Relaxed structures from a DFT study of Ta on Hf's site in HfO2 (P21/c)

They can include metastable forms and reference structures, such as a clean host or a free molecule. Learned potentials proposed many of the starting structures, and made any amorphous part.

A periodic cell (Hf23O48Ta, charge +1), relaxed in r2SCAN:
72
Lattice="5.9776 -5.1817 -5.2301 5.9776 5.1817 -5.2301 3.3847 0 10.4407" pbc="T T T"
O 8.491 0.877 -7.04
Hf 10.186 -0.232 -6.75
Hf 7.29 -2.798 -6.332
Hf 7.316 2.366 -6.319
O 9.015 -1.739 -6.018
O 10.837 1.267 -5.368
O 6.22 -1.257 -5.114
O 11.327 -1.256 -5.119
O 6.258 3.984 -5.052
O 8.02 -3.515 -4.389
O 8.046 1.723 -4.421
Hf 9.759 2.8 -4.159
Hf 9.786 -2.37 -4.133
Hf 6.872 0.215 -3.701
Hf 11.991 0.218 -3.716
O 8.582 -0.889 -3.427
O 5.35 -3.879 -2.781
O 10.417 1.331 -2.751
O 5.304 1.348 -2.724
O 5.772 -1.343 -2.501
O 10.91 -1.339 -2.511
O 5.823 3.882 -2.507
O 7.583 -4.336 -1.861
O 2.493 0.877 -1.796
O 7.614 0.863 -1.813
O 12.73 0.875 -1.825
Hf 4.213 -0.206 -1.526
Hf 9.334 -0.216 -1.54
Hf 14.439 -0.212 -1.549
Hf 6.437 -2.789 -1.09
Hf 6.45 2.375 -1.091
O 3.046 -1.719 -0.806
O 8.162 -1.734 -0.825
O 8.164 3.463 -0.822
O 4.864 1.259 -0.113
O 9.985 1.257 -0.133
O 5.359 -1.257 0.112
O 10.47 -1.255 0.101
O 7.186 -3.469 0.777
O 7.179 1.726 0.797
O 12.299 1.719 0.786
Hf 8.897 -2.371 1.073
Hf 8.902 2.805 1.078
Ta 0.902 0.236 1.521
Hf 6.008 0.219 1.518
Hf 11.122 0.216 1.507
O 7.72 -0.873 1.798
O 12.838 -0.879 1.809
O 2.538 -0.842 1.778
O 7.728 4.314 1.797
O 9.542 -3.838 2.493
O 4.425 1.333 2.495
O 9.558 1.331 2.48
O 4.873 -1.332 2.713
O 10.04 -1.335 2.716
O 10.033 3.846 2.736
O 6.744 0.868 3.411
Hf 3.359 -0.211 3.708
Hf 8.466 -0.208 3.685
Hf 5.569 -2.807 4.128
Hf 5.582 2.376 4.138
O 7.296 -1.725 4.405
O 7.324 3.453 4.417
O 9.147 -3.945 5.127
O 4.002 1.253 5.102
O 9.124 1.271 5.098
O 4.494 -1.254 5.339
O 6.314 1.731 6.031
Hf 8.021 -2.357 6.291
Hf 8.036 2.807 6.31
Hf 5.14 0.22 6.75
O 6.856 -0.86 7.022

A periodic cell (Hf23O48Ta, charge -1, atomic moments summing to 1.6 μB), relaxed in r2SCAN:
72
Lattice="5.9776 -5.1817 -5.2301 5.9776 5.1817 -5.2301 3.3847 0 10.4407" pbc="T T T"
O 8.454 0.842 -7.014
Hf 10.208 -0.209 -6.758
Hf 7.321 -2.836 -6.29
Hf 7.297 2.38 -6.317
O 9.029 -1.727 -6.041
O 10.843 1.255 -5.321
O 6.244 3.878 -5.168
O 6.227 -1.256 -5.11
O 11.343 -1.254 -5.117
O 8.052 -3.421 -4.427
O 8.035 1.731 -4.418
Hf 9.742 -2.378 -4.155
Hf 9.75 2.822 -4.144
Ta 6.812 -4.953 -3.694
Hf 6.872 0.219 -3.709
Hf 11.979 0.217 -3.703
O 8.605 -0.841 -3.428
O 5.204 -3.839 -2.674
O 5.309 1.334 -2.739
O 10.416 1.343 -2.728
O 5.803 -1.33 -2.499
O 10.906 -1.328 -2.495
O 5.792 3.825 -2.494
O 7.594 -4.305 -1.828
O 2.521 0.866 -1.826
O 7.614 0.867 -1.806
O 12.736 0.879 -1.823
Hf 4.224 -0.224 -1.535
Hf 9.33 -0.215 -1.532
Hf 14.464 -0.216 -1.542
Hf 6.43 -2.816 -1.094
Hf 6.435 2.375 -1.097
O 3.064 -1.744 -0.825
O 8.161 -1.725 -0.814
O 8.156 3.466 -0.815
O 4.879 1.252 -0.128
O 9.979 1.259 -0.127
O 5.367 -1.256 0.112
O 10.468 -1.255 0.115
O 7.191 -3.471 0.794
O 7.186 1.722 0.799
O 12.281 1.726 0.8
Hf 8.903 -2.377 1.079
Hf 8.904 2.815 1.069
Hf 6.007 0.221 1.516
Hf 11.123 0.214 1.531
O 2.603 -0.865 1.789
O 7.72 -0.877 1.797
O 12.818 -0.878 1.811
O 7.724 4.307 1.804
O 9.565 -3.86 2.478
O 4.442 1.339 2.488
O 9.541 1.338 2.482
O 4.92 -1.327 2.723
O 10.028 -1.346 2.725
O 10.051 3.846 2.692
O 6.755 0.876 3.405
Hf 3.338 -0.208 3.665
Hf 8.472 -0.227 3.695
Hf 5.577 -2.807 4.138
Hf 5.582 2.377 4.135
O 7.287 -1.715 4.414
O 7.285 3.485 4.418
O 9.067 -3.9 5.084
O 9.114 1.243 5.092
O 4.007 1.26 5.094
O 4.493 -1.249 5.323
O 6.329 1.731 6.014
Hf 8.062 -2.401 6.307
Hf 8.066 2.848 6.299
Hf 5.166 0.218 6.728
O 6.878 -0.868 7.01

A periodic cell (Hf23O48Ta, charge -2, atomic moments summing to 0.8 μB), relaxed in r2SCAN:
72
Lattice="5.9776 -5.1817 -5.2301 5.9776 5.1817 -5.2301 3.3847 0 10.4407" pbc="T T T"
O 8.421 0.812 -6.99
Hf 10.229 -0.222 -6.764
Hf 7.331 -2.835 -6.296
Hf 7.295 2.38 -6.315
O 9.032 -1.742 -6.041
O 10.837 1.256 -5.296
O 6.269 3.895 -5.173
O 6.25 -1.251 -5.117
O 11.36 -1.253 -5.116
O 8.08 -3.441 -4.449
O 8.02 1.746 -4.399
Hf 9.739 -2.38 -4.168
Hf 4.725 -2.423 -4.123
Hf 9.738 2.833 -4.138
Ta 6.753 -4.889 -3.654
Hf 6.869 0.215 -3.708
Hf 11.976 0.225 -3.706
O 8.612 -0.835 -3.431
O 5.308 1.338 -2.74
O 10.416 1.349 -2.716
O 5.074 -3.827 -2.609
O 5.801 -1.293 -2.486
O 10.911 -1.324 -2.489
O 5.837 3.81 -2.519
O 7.561 -4.331 -1.805
O 2.513 0.851 -1.83
O 7.616 0.862 -1.802
O 12.742 0.879 -1.827
Hf 4.221 -0.229 -1.535
Hf 9.33 -0.217 -1.531
Hf 14.479 -0.216 -1.543
Hf 6.406 -2.812 -1.114
Hf 6.429 2.375 -1.104
O 3.065 -1.753 -0.824
O 8.163 -1.734 -0.824
O 8.156 3.463 -0.816
O 4.888 1.251 -0.133
O 9.98 1.257 -0.124
O 5.363 -1.254 0.116
O 10.466 -1.254 0.116
O 7.195 -3.473 0.792
O 7.189 1.718 0.8
O 12.296 1.705 0.795
Hf 8.899 -2.384 1.072
Hf 8.904 2.817 1.065
Hf 6.002 0.223 1.515
Hf 11.129 0.216 1.547
O 7.719 -0.876 1.792
O 12.813 -0.889 1.821
O 2.601 -0.828 1.776
O 7.724 4.304 1.802
O 9.572 -3.866 2.459
O 4.441 1.344 2.49
O 9.529 1.342 2.483
O 10.019 -1.354 2.72
O 4.924 -1.329 2.723
O 10.06 3.842 2.681
O 6.755 0.876 3.405
Hf 3.328 -0.207 3.648
Hf 8.476 -0.233 3.698
Hf 5.59 -2.811 4.148
Hf 5.586 2.38 4.137
O 7.297 -1.717 4.411
O 7.289 3.488 4.418
O 9.071 -3.895 5.05
O 9.11 1.244 5.095
O 4.01 1.258 5.083
O 4.496 -1.252 5.317
O 6.33 1.74 6.013
Hf 8.085 2.863 6.297
Hf 5.183 0.212 6.72
O 6.892 -0.866 7.004

A periodic cell (Hf23O48Ta, atomic moments summing to 0.8 μB), relaxed in r2SCAN:
72
Lattice="5.9776 -5.1817 -5.2301 5.9776 5.1817 -5.2301 3.3847 0 10.4407" pbc="T T T"
O 8.472 0.865 -7.033
Hf 10.197 -0.213 -6.756
Hf 7.304 -2.806 -6.325
Hf 7.307 2.377 -6.317
O 9.02 -1.732 -6.032
O 10.843 1.257 -5.343
O 6.22 -1.253 -5.111
O 11.328 -1.26 -5.114
O 6.278 3.931 -5.115
O 8.031 -3.48 -4.431
O 8.046 1.712 -4.428
Hf 9.757 -2.377 -4.146
Hf 9.753 2.811 -4.147
Hf 6.871 0.22 -3.706
Hf 11.984 0.217 -3.709
O 8.587 -0.876 -3.425
O 5.276 -3.847 -2.713
O 5.307 1.348 -2.734
O 10.417 1.333 -2.737
O 5.783 -1.333 -2.5
O 10.904 -1.337 -2.504
O 5.806 3.857 -2.49
O 7.567 -4.341 -1.835
O 2.501 0.869 -1.814
O 7.614 0.863 -1.81
O 12.735 0.876 -1.823
Hf 4.215 -0.212 -1.531
Hf 9.333 -0.218 -1.535
Hf 14.455 -0.211 -1.544
Hf 6.426 -2.8 -1.088
Hf 6.443 2.373 -1.092
O 3.061 -1.732 -0.816
O 8.163 -1.737 -0.825
O 8.159 3.463 -0.812
O 4.87 1.255 -0.123
O 9.983 1.257 -0.129
O 5.363 -1.255 0.113
O 10.468 -1.255 0.108
O 7.186 -3.469 0.788
O 7.181 1.724 0.8
O 12.294 1.723 0.791
Hf 8.896 -2.373 1.073
Hf 8.902 2.812 1.076
Ta 0.877 0.234 1.541
Hf 6.005 0.222 1.517
Hf 11.122 0.217 1.519
O 2.581 -0.884 1.8
O 7.719 -0.871 1.796
O 12.83 -0.875 1.808
O 7.725 4.311 1.802
O 9.551 -3.843 2.48
O 4.428 1.333 2.49
O 9.548 1.336 2.482
O 4.907 -1.331 2.722
O 10.032 -1.331 2.718
O 10.041 3.849 2.712
O 6.747 0.873 3.41
Hf 3.35 -0.218 3.684
Hf 8.467 -0.213 3.689
Hf 5.573 -2.81 4.132
Hf 5.582 2.378 4.139
O 7.296 -1.724 4.407
O 7.31 3.472 4.419
O 9.131 -3.926 5.104
O 4.005 1.256 5.094
O 9.118 1.263 5.093
O 4.494 -1.253 5.33
O 6.324 1.736 6.024
Hf 8.036 -2.373 6.299
Hf 8.057 2.839 6.304
Hf 5.151 0.223 6.735
O 6.865 -0.863 7.013

A periodic cell (Hf23O48Ta, charge -3), relaxed in r2SCAN:
72
Lattice="5.9776 -5.1817 -5.2301 5.9776 5.1817 -5.2301 3.3847 0 10.4407" pbc="T T T"
O 8.356 0.799 -6.996
Hf 10.264 -0.154 -6.793
Hf 7.344 -2.818 -6.298
Hf 7.282 2.396 -6.314
O 9.06 -1.748 -6.067
O 10.774 1.271 -5.284
O 6.266 -1.235 -5.156
O 6.172 3.909 -5.189
O 11.373 -1.251 -5.129
O 8.086 -3.427 -4.443
O 8.005 1.779 -4.418
Hf 9.75 -2.368 -4.182
Hf 9.747 2.855 -4.17
Hf 6.863 0.232 -3.729
Hf 11.975 0.242 -3.745
O 8.61 -0.814 -3.466
Ta 6.756 -4.726 -3.35
O 5.293 1.372 -2.757
O 4.757 -3.681 -2.654
O 10.42 1.364 -2.728
O 5.848 3.841 -2.56
O 10.895 -1.319 -2.514
O 5.809 -1.24 -2.544
O 12.756 0.89 -1.857
O 7.944 -4.13 -1.826
O 2.516 0.869 -1.846
O 7.617 0.901 -1.839
Hf 4.239 -0.232 -1.558
Hf 9.318 -0.221 -1.548
Hf 14.488 -0.205 -1.544
Hf 6.396 -2.932 -1.276
Hf 6.436 2.403 -1.13
O 3.029 -1.722 -0.841
O 8.15 -1.687 -0.838
O 8.162 3.508 -0.83
O 4.901 1.274 -0.17
O 9.962 1.262 -0.149
O 10.476 -1.251 0.092
O 5.327 -1.231 0.068
O 7.2 -3.514 0.725
O 12.265 1.713 0.735
O 7.209 1.723 0.753
Hf 8.881 -2.389 1.006
Hf 8.908 2.834 1.046
Hf 6.029 0.217 1.457
Hf 11.126 0.222 1.524
O 7.736 -0.879 1.76
O 12.828 -0.871 1.777
O 2.626 -0.822 1.798
O 7.724 4.298 1.797
O 4.53 1.348 2.434
O 9.557 -3.862 2.456
O 9.514 1.354 2.454
O 10.026 -1.363 2.684
O 5.001 -1.329 2.676
O 10.059 3.855 2.672
O 6.786 0.879 3.374
Hf 3.432 -0.23 3.627
Hf 8.493 -0.233 3.66
Hf 5.593 -2.821 4.11
Hf 5.597 2.38 4.099
O 7.303 -1.711 4.367
O 7.258 3.504 4.383
O 9.123 -3.906 5.097
O 9.096 1.242 5.078
O 4.063 1.26 5.085
O 4.521 -1.258 5.307
O 6.35 1.732 5.985
Hf 8.089 -2.388 6.277
Hf 8.071 2.864 6.266
Hf 5.177 0.233 6.714
O 6.871 -0.855 6.987

A periodic cell (Hf23O48Ta, charge -3), relaxed in r2SCAN:
72
Lattice="5.9776 -5.1817 -5.2301 5.9776 5.1817 -5.2301 3.3847 0 10.4407" pbc="T T T"
O 8.466 0.84 -7.029
Hf 10.338 -0.21 -6.905
Hf 7.37 -2.825 -6.278
Hf 7.307 2.363 -6.323
O 9.05 -1.737 -6.014
O 10.866 1.246 -5.284
O 6.356 3.883 -5.218
O 11.384 -1.266 -5.112
O 6.225 -1.232 -5.102
O 8.017 -3.414 -4.409
O 8.049 1.715 -4.421
Hf 9.7 -2.368 -4.168
Hf 9.731 2.825 -4.138
Hf 6.852 0.235 -3.695
Hf 11.969 0.21 -3.704
Ta 6.595 -4.99 -3.593
O 8.596 -0.839 -3.397
O 5.279 1.281 -2.724
O 10.414 1.348 -2.711
O 5.058 -3.654 -2.578
O 5.852 -1.287 -2.48
O 10.902 -1.314 -2.476
O 5.933 3.649 -2.545
O 7.598 -4.252 -1.827
O 2.515 0.844 -1.822
O 7.635 0.892 -1.806
O 12.747 0.895 -1.829
Hf 4.236 -0.231 -1.549
Hf 9.328 -0.217 -1.515
Hf 14.487 -0.208 -1.509
Hf 6.405 -2.804 -1.067
Hf 6.415 2.341 -1.062
O 3.085 -1.756 -0.819
O 8.137 -1.692 -0.775
O 8.137 3.485 -0.774
O 4.866 1.233 -0.106
O 9.973 1.262 -0.119
O 5.36 -1.254 0.129
O 10.449 -1.262 0.127
O 7.204 -3.484 0.803
O 7.205 1.687 0.818
O 12.31 1.668 0.774
Hf 8.898 -2.377 1.097
Hf 8.906 2.827 1.082
Hf 5.994 0.223 1.538
Hf 11.127 0.196 1.576
O 2.567 -0.88 1.821
O 7.694 -0.895 1.823
O 7.717 4.294 1.83
O 12.657 -1.04 1.901
O 9.576 -3.872 2.463
O 4.445 1.343 2.49
O 9.52 1.33 2.493
O 4.913 -1.325 2.727
O 10.056 3.835 2.675
O 9.976 -1.352 2.751
O 6.755 0.891 3.407
Hf 3.3 -0.209 3.645
Hf 8.466 -0.22 3.714
Hf 5.575 -2.818 4.147
Hf 5.58 2.377 4.156
O 7.255 -1.685 4.423
O 7.282 3.506 4.421
O 9.082 -3.859 5.051
O 3.994 1.263 5.083
O 9.118 1.251 5.101
O 4.495 -1.254 5.326
O 6.329 1.714 5.993
Hf 8.081 -2.398 6.293
Hf 8.11 2.932 6.277
Hf 5.175 0.226 6.719
O 6.876 -0.888 7.018

A periodic cell (Hf47O96Ta, charge +1), relaxed in r2SCAN:
144
Lattice="-4.249 10.3634 -5.2171 -4.249 -10.3634 -5.2171 -6.8419 0 10.4537" pbc="T T T"
Ta -7.597 0.238 -8.913
O -9.119 1.306 -7.986
O -8.652 -1.296 -7.714
O -6.888 0.849 -7.064
O -6.862 -4.31 -7.012
Hf -10.267 -0.224 -6.727
Hf -8.031 -2.802 -6.291
Hf -8.038 2.392 -6.287
O -6.314 -1.713 -6.025
O -6.317 3.45 -6.025
O -4.46 -9.129 -5.303
O -4.494 -3.928 -5.33
O -9.602 1.263 -5.347
O -4.504 1.253 -5.336
O -4.488 6.458 -5.33
O -9.124 -1.255 -5.098
O -7.294 -3.454 -4.406
O -7.287 1.715 -4.422
O -7.289 6.911 -4.397
Hf -5.59 -7.537 -4.133
Hf -10.692 -2.374 -4.118
Hf -5.574 -2.374 -4.123
Hf -5.576 2.813 -4.123
Hf -5.578 7.992 -4.117
Hf -8.475 -4.961 -3.684
Hf -3.356 -4.966 -3.689
Hf -8.466 0.215 -3.689
Hf -3.36 0.219 -3.689
Hf -8.471 5.402 -3.679
Hf -3.359 5.405 -3.684
O -6.752 -6.042 -3.409
O -11.868 -0.866 -3.398
O -6.746 -0.867 -3.409
O -6.75 4.316 -3.407
O -10.04 -3.844 -2.71
O -4.92 -3.847 -2.717
O -10.036 1.333 -2.72
O -4.922 1.341 -2.718
O -4.925 6.538 -2.71
O -4.454 -6.53 -2.483
O -9.554 -1.331 -2.482
O -4.434 -1.334 -2.482
O -9.559 3.849 -2.477
O -4.441 3.855 -2.484
O -7.73 -4.309 -1.792
O -2.613 -4.316 -1.797
O -12.846 0.876 -1.778
O -7.726 0.871 -1.798
O -2.609 0.872 -1.798
O -7.731 6.054 -1.79
Hf -6.014 -5.391 -1.511
Hf -11.122 -0.211 -1.513
Hf -6.007 -0.215 -1.514
Hf -6.013 4.97 -1.51
Hf -8.899 -2.801 -1.072
Hf -3.782 -2.805 -1.074
Hf -8.899 2.374 -1.076
Hf -3.793 2.378 -1.078
Hf -8.908 7.557 -1.071
O -7.185 -6.899 -0.792
O -12.297 -1.719 -0.788
O -7.182 -1.718 -0.792
O -2.037 -1.727 -0.793
O -7.184 3.461 -0.794
O -2.061 3.454 -0.802
O -7.183 8.644 -0.794
O -10.481 -3.912 -0.095
O -5.351 -3.922 -0.105
O -10.479 1.262 -0.1
O -5.355 1.258 -0.105
O -10.474 6.436 -0.1
O -5.356 6.442 -0.105
O -9.99 -6.432 0.132
O -4.869 -6.439 0.126
O -9.992 -1.252 0.133
O -4.866 -1.255 0.129
O -9.995 3.921 0.138
O -4.872 3.926 0.126
O -8.163 -8.643 0.821
O -13.273 -3.45 0.829
O -8.161 -3.458 0.82
O -8.164 1.725 0.819
O -3.037 1.719 0.812
O -8.163 6.909 0.821
O -13.297 1.664 0.86
Hf -6.446 -7.556 1.097
Hf -11.557 -2.38 1.09
Hf -6.441 -2.372 1.099
Hf -11.534 2.815 1.114
Hf -6.443 2.809 1.099
Hf -9.332 -4.962 1.539
Hf -9.334 0.22 1.537
Hf -4.223 0.219 1.536
Hf -9.329 5.402 1.536
O -7.622 -6.056 1.825
O -7.623 -0.869 1.82
O -2.498 -0.871 1.821
O -12.803 -0.841 1.8
O -12.738 4.291 1.828
O -7.615 4.316 1.819
O -10.905 -3.844 2.506
O -5.795 -3.849 2.509
O -10.921 1.333 2.508
O -5.788 1.334 2.508
O -10.903 6.512 2.511
O -10.418 -6.52 2.744
O -10.468 -1.329 2.733
O -5.308 -1.33 2.741
O -10.419 3.844 2.738
O -5.306 3.849 2.738
O -10.425 9.028 2.763
O -8.6 -4.32 3.437
O -8.605 0.864 3.432
O -3.466 0.88 3.422
O -8.593 6.052 3.431
Hf -11.987 -5.393 3.711
Hf -6.882 -5.402 3.713
Hf -11.98 -0.213 3.727
Hf -6.879 -0.215 3.713
Hf -11.986 4.969 3.715
Hf -6.871 4.966 3.708
Hf -9.775 -7.982 4.133
Hf -4.654 2.378 4.148
Hf -9.755 7.549 4.148
Hf -9.771 -2.809 4.151
Hf -9.768 2.376 4.153
O -8.056 -1.724 4.429
O -8.051 3.46 4.427
O -8.061 -6.92 4.452
O -6.225 1.258 5.121
O -10.846 -6.447 5.357
O -10.851 -1.251 5.352
O -5.744 -1.256 5.357
O -10.855 3.936 5.355
O -10.809 9.163 5.413
O -9.028 -3.463 6.043
O -9.033 1.727 6.043
Hf -7.311 -2.378 6.322
Hf -7.312 2.812 6.317
Hf -5.088 0.217 6.76
O -8.482 -0.866 7.044
O -8.482 4.321 7.039
O -6.661 1.341 7.738
Hf -7.745 -0.213 8.923

A periodic cell (Hf47O96Ta, charge -1, atomic moments summing to 1.6 μB), relaxed in r2SCAN:
144
Lattice="-4.249 10.3634 -5.2171 -4.249 -10.3634 -5.2171 -6.8419 0 10.4537" pbc="T T T"
Ta -7.66 0.228 -8.901
O -8.69 -1.362 -7.702
O -6.858 -4.317 -7.022
O -6.876 0.879 -7.034
Hf -10.25 -0.218 -6.74
Hf -8.037 -2.814 -6.304
Hf -8.044 2.369 -6.308
O -6.325 -1.719 -6.019
O -6.315 3.461 -6.023
O -4.54 -9.083 -5.339
O -4.492 -3.925 -5.337
O -9.609 1.252 -5.305
O -4.492 1.253 -5.339
O -4.491 6.423 -5.336
O -9.119 -1.261 -5.09
O -7.292 -3.461 -4.406
O -7.291 1.716 -4.412
O -7.287 6.905 -4.411
Hf -5.552 -7.578 -4.123
Hf -10.688 -2.379 -4.125
Hf -5.575 -2.373 -4.133
Hf -5.574 2.802 -4.135
Hf -5.553 8.02 -4.13
Hf -8.46 -4.969 -3.687
Hf -3.352 -4.964 -3.696
Hf -8.471 0.216 -3.686
Hf -3.352 0.213 -3.693
Hf -8.46 5.404 -3.694
Hf -3.353 5.393 -3.698
O -6.744 -6.05 -3.41
O -11.856 -0.87 -3.409
O -6.749 -0.869 -3.41
O -6.748 4.309 -3.414
O -5.02 -9.022 -2.663
O -10.034 -3.852 -2.716
O -4.922 -3.846 -2.724
O -10.034 1.336 -2.712
O -4.923 1.329 -2.726
O -4.918 6.504 -2.728
O -4.426 -6.506 -2.49
O -9.549 -1.339 -2.482
O -4.439 -1.335 -2.491
O -9.547 3.846 -2.488
O -4.438 3.841 -2.491
O -7.725 -4.316 -1.794
O -2.608 -4.308 -1.802
O -12.819 0.866 -1.808
O -7.725 0.868 -1.795
O -2.612 0.866 -1.804
O -7.724 6.044 -1.797
Hf -6.005 -5.401 -1.524
Hf -11.118 -0.223 -1.511
Hf -6.007 -0.218 -1.52
Hf -6.002 4.962 -1.524
Hf -8.904 -2.812 -1.074
Hf -3.781 -2.807 -1.077
Hf -8.9 2.375 -1.076
Hf -3.778 2.369 -1.078
Hf -8.897 7.553 -1.076
O -7.18 -6.907 -0.8
O -12.283 -1.739 -0.804
O -7.183 -1.725 -0.801
O -2.082 -1.703 -0.798
O -7.178 3.457 -0.802
O -2.072 3.462 -0.803
O -7.188 8.631 -0.79
O -10.464 -3.936 -0.107
O -5.353 -3.925 -0.113
O -10.457 1.251 -0.109
O -5.359 1.255 -0.115
O -10.469 6.438 -0.108
O -5.355 6.433 -0.113
O -9.984 -6.442 0.131
O -4.871 -6.435 0.119
O -9.978 -1.259 0.129
O -4.876 -1.256 0.121
O -9.973 3.931 0.121
O -4.87 3.926 0.122
O -8.157 -8.636 0.816
O -13.271 -3.473 0.817
O -8.157 -3.462 0.816
O -8.156 1.721 0.815
O -3.054 1.723 0.814
O -13.256 1.758 0.809
O -8.159 6.898 0.818
Hf -6.435 -7.555 1.092
Hf -11.567 -2.366 1.1
Hf -6.441 -2.375 1.09
Hf -11.569 2.802 1.09
Hf -6.437 2.806 1.089
Hf -9.337 -4.967 1.539
Hf -9.336 0.216 1.534
Hf -4.218 0.216 1.535
Hf -9.335 5.394 1.538
O -7.61 -6.045 1.808
O -12.736 -0.875 1.812
O -7.615 -0.869 1.809
O -2.527 -0.88 1.824
O -12.716 4.337 1.816
O -7.611 4.309 1.809
O -10.9 -3.847 2.508
O -5.782 -3.846 2.494
O -10.898 1.334 2.508
O -5.796 1.335 2.499
O -10.9 6.52 2.503
O -10.414 -6.522 2.741
O -10.417 -1.333 2.739
O -5.312 -1.341 2.733
O -10.412 3.847 2.745
O -5.301 3.844 2.733
O -10.407 9.027 2.719
O -8.588 -4.31 3.427
O -8.59 0.866 3.427
O -3.5 0.852 3.438
O -8.588 6.038 3.428
Hf -11.982 -5.41 3.714
Hf -6.865 -5.397 3.699
Hf -12.002 -0.215 3.688
Hf -6.871 -0.218 3.701
Hf -11.983 4.963 3.712
Hf -6.872 4.96 3.705
Hf -9.769 -2.806 4.145
Hf -9.766 2.371 4.147
Hf -4.65 2.37 4.142
Hf -9.771 7.559 4.146
Hf -9.749 -8.015 4.17
O -8.036 -6.896 4.411
O -8.047 -1.721 4.421
O -8.042 3.451 4.425
O -6.22 1.252 5.112
O -5.734 -1.257 5.337
O -10.834 9.061 5.304
O -10.844 -6.432 5.353
O -10.85 -1.259 5.35
O -10.845 3.915 5.354
O -9.024 -3.452 6.038
O -9.021 1.717 6.04
Hf -7.301 -2.372 6.312
Hf -7.299 2.801 6.321
Hf -5.077 0.215 6.749
O -8.476 -0.872 7.038
O -8.475 4.303 7.038
O -6.644 1.323 7.724
Hf -7.72 -0.218 8.937

A periodic cell (Hf47O96Ta, charge -3), relaxed in r2SCAN:
144
Lattice="-4.249 10.3634 -5.2171 -4.249 -10.3634 -5.2171 -6.8419 0 10.4537" pbc="T T T"
Ta -7.709 0.431 -8.536
O -8.648 -1.361 -7.741
O -6.854 -4.3 -7.023
O -6.535 1.039 -7.006
Hf -10.191 -0.172 -6.753
Hf -8.08 2.252 -6.463
Hf -8.035 -2.796 -6.304
O -6.32 -1.687 -6.008
O -6.324 3.494 -6.022
O -4.494 -9.093 -5.296
O -4.488 -3.917 -5.335
O -4.424 1.249 -5.315
O -4.495 6.413 -5.328
O -9.68 1.258 -5.242
O -9.095 -1.273 -5.079
O -7.279 1.658 -4.458
O -7.283 -3.458 -4.414
O -7.288 6.893 -4.424
Hf -5.615 2.793 -4.186
Hf -5.532 -7.568 -4.121
Hf -10.685 -2.363 -4.135
Hf -5.573 -2.355 -4.131
Hf -5.555 8.023 -4.145
Hf -8.453 -4.962 -3.685
Hf -3.358 -4.961 -3.689
Hf -8.477 0.234 -3.706
Hf -3.335 0.227 -3.681
Hf -8.467 5.396 -3.713
Hf -3.365 5.396 -3.69
O -6.761 -6.04 -3.406
O -11.856 -0.859 -3.404
O -6.758 -0.88 -3.392
O -6.768 4.289 -3.407
O -10.038 -3.844 -2.718
O -4.926 -3.815 -2.725
O -10.041 1.345 -2.687
O -4.921 1.336 -2.729
O -4.93 6.516 -2.724
O -5.451 -8.893 -2.636
O -4.431 -6.425 -2.51
O -9.558 -1.334 -2.475
O -4.435 -1.316 -2.489
O -9.548 3.85 -2.481
O -4.446 3.853 -2.498
O -7.727 -4.3 -1.794
O -2.6 -4.278 -1.817
O -12.826 0.866 -1.79
O -7.721 0.886 -1.806
O -2.597 0.881 -1.8
O -7.725 6.045 -1.804
Hf -5.998 -5.421 -1.52
Hf -11.118 -0.214 -1.503
Hf -6.007 -0.205 -1.522
Hf -6.001 4.966 -1.531
Hf -8.905 -2.806 -1.073
Hf -3.792 -2.802 -1.084
Hf -8.9 2.381 -1.076
Hf -3.782 2.376 -1.087
Hf -8.87 7.561 -1.072
O -7.213 -6.901 -0.798
O -12.293 -1.727 -0.793
O -7.193 -1.706 -0.79
O -2.117 -1.685 -0.803
O -7.183 3.473 -0.795
O -2.071 3.477 -0.82
O -7.165 8.617 -0.787
O -10.464 -3.921 -0.104
O -5.365 -3.906 -0.122
O -10.446 1.258 -0.105
O -5.381 1.269 -0.123
O -10.46 6.443 -0.104
O -5.348 6.438 -0.115
O -9.987 -6.424 0.136
O -4.921 -6.408 0.119
O -9.984 -1.248 0.129
O -4.88 -1.242 0.125
O -9.969 3.934 0.13
O -4.873 3.936 0.118
O -8.181 -8.611 0.84
O -13.276 -3.461 0.827
O -8.158 -3.45 0.823
O -13.229 1.74 0.827
O -8.143 1.729 0.811
O -3.087 1.729 0.778
O -8.154 6.898 0.826
Hf -6.426 -7.551 1.084
Hf -6.429 -2.374 1.092
Hf -11.585 -2.332 1.116
Hf -11.565 2.794 1.109
Hf -6.429 2.817 1.09
Hf -9.333 -4.96 1.543
Hf -9.305 0.22 1.529
Hf -4.203 0.228 1.549
Hf -9.338 5.403 1.549
O -7.615 -6.033 1.818
O -12.701 -0.851 1.847
O -7.591 -0.862 1.812
O -2.519 -0.886 1.812
O -12.707 4.346 1.808
O -7.617 4.314 1.82
O -5.781 -3.856 2.492
O -10.898 -3.837 2.511
O -10.812 1.344 2.498
O -5.816 1.344 2.493
O -10.892 6.538 2.51
O -10.406 -6.517 2.746
O -5.311 -1.358 2.733
O -10.334 -1.346 2.73
O -5.307 3.85 2.736
O -10.398 9.042 2.733
O -10.41 3.856 2.754
O -8.582 -4.313 3.435
O -8.556 0.868 3.438
O -8.593 6.052 3.438
O -3.591 0.792 3.478
Hf -11.978 -5.401 3.715
Hf -6.861 -5.399 3.706
Hf -11.91 -0.239 3.684
Hf -6.847 -0.217 3.708
Hf -12.001 4.949 3.72
Hf -6.872 4.977 3.709
Hf -4.652 2.364 4.146
Hf -9.744 -8.014 4.206
Hf -9.748 -2.813 4.156
Hf -9.746 2.375 4.154
Hf -9.787 7.58 4.171
O -8.019 -6.91 4.418
O -8.027 -1.719 4.425
O -8.031 3.463 4.433
O -6.228 1.26 5.129
O -10.811 -6.416 5.33
O -5.721 -1.25 5.35
O -10.903 9.064 5.297
O -10.817 -1.268 5.361
O -10.829 3.913 5.359
O -9.008 -3.447 6.037
O -8.984 1.723 6.052
Hf -7.294 -2.363 6.321
Hf -7.284 2.816 6.338
Hf -5.074 0.228 6.762
O -8.471 4.321 7.035
O -8.462 -0.867 7.051
O -6.641 1.337 7.751
Hf -7.704 -0.216 8.972
